Relaxed structures: TiMoS4

Sheets with different numbers of (001) layers were taken from layered TiMoS4, stacked as in the bulk. Indices refer to the conventional cell of the ordered crystal (Pm). On the hexagonal axes of the simpler crystal in which Mo and Ti aren't told apart, (001) is of the type {0001}. Each sheet stands free in vacuum, and its atoms and in-plane lattice relaxed.

A sheet of TiMoS4 (Pm), 1 layer, relaxed in PBE+D3(BJ) (GPAW):
6
Lattice="3.1993 0 0 0 5.6391 0 0 0 16.0705" pbc="T T F"
S 1.6 0.92 6.496
S 0 3.765 6.49
Ti 1.6 2.851 8.034
Mo 0 5.636 8.034
S 1.6 0.92 9.572
S 0 3.765 9.579

A sheet of TiMoS4 (Pm), 2 layers, relaxed in PBE+D3(BJ) (GPAW):
12
Lattice="3.1964 0 0 0 5.6305 0 0 0 21.8363" pbc="T T F"
S 0 3.776 6.443
S 1.598 0.93 6.458
Mo 0 0.01 8.004
Ti 1.598 2.865 7.983
S 1.598 0.944 9.525
S 0 3.775 9.532
S 1.598 2.757 12.31
S 0 5.595 12.302
Mo 0 1.827 13.832
Ti 1.598 4.675 13.844
S 1.598 2.744 15.381
S 0 5.588 15.391
